Relaxed structures: Ti2FeAl3

The amount of Mn in Ti2FeAl3 was varied, by putting it in place of one Fe atom in cells of 36 and 24 atoms. In each cell the atoms and the lattice relaxed.

Mn substituting for Fe in Ti2FeAl3 (P63/mmc), 16.7% Mn, spin-polarized, relaxed in PBEsol:
{"group": "R-3", "cell": {"a": 8.726, "c": 23.839}, "sites": [["Al", "18f", 0.0001, 0.1666, 0.9158], ["Al", "18f", 0.0004, 0.1663, 0.25], ["Al", "18f", 0.0005, 0.8342, 0.4167], ["Fe", "3b", 0, 0, 0.5], ["Fe", "6c", 0, 0, 0.167], ["Fe", "6c", 0, 0, 0.3333], ["Mn", "3a", 0, 0, 0], ["Ti", "18f", 0, 0.3313, 0.0186], ["Ti", "18f", 0.0001, 0.6671, 0.5182]]}

Mn substituting for Fe in Ti2FeAl3 (P63/mmc), 25% Mn, spin-polarized, relaxed in PBEsol (doubtful):
{"group": "P-3m1", "cell": {"a": 5.04, "c": 15.921}, "sites": [["Al", "6i", 0.1663, 0.3325, 0.3756], ["Al", "6i", 0.1664, 0.3327, 0.8727], ["Fe", "1b", 0, 0, 0.5], ["Fe", "2c", 0, 0, 0.2516], ["Mn", "1a", 0, 0, 0], ["Ti", "2d", "1/3", "2/3", 0.0281], ["Ti", "2d", "1/3", "2/3", 0.2233], ["Ti", "2d", "1/3", "2/3", 0.5277], ["Ti", "2d", "1/3", "2/3", 0.7221]]}
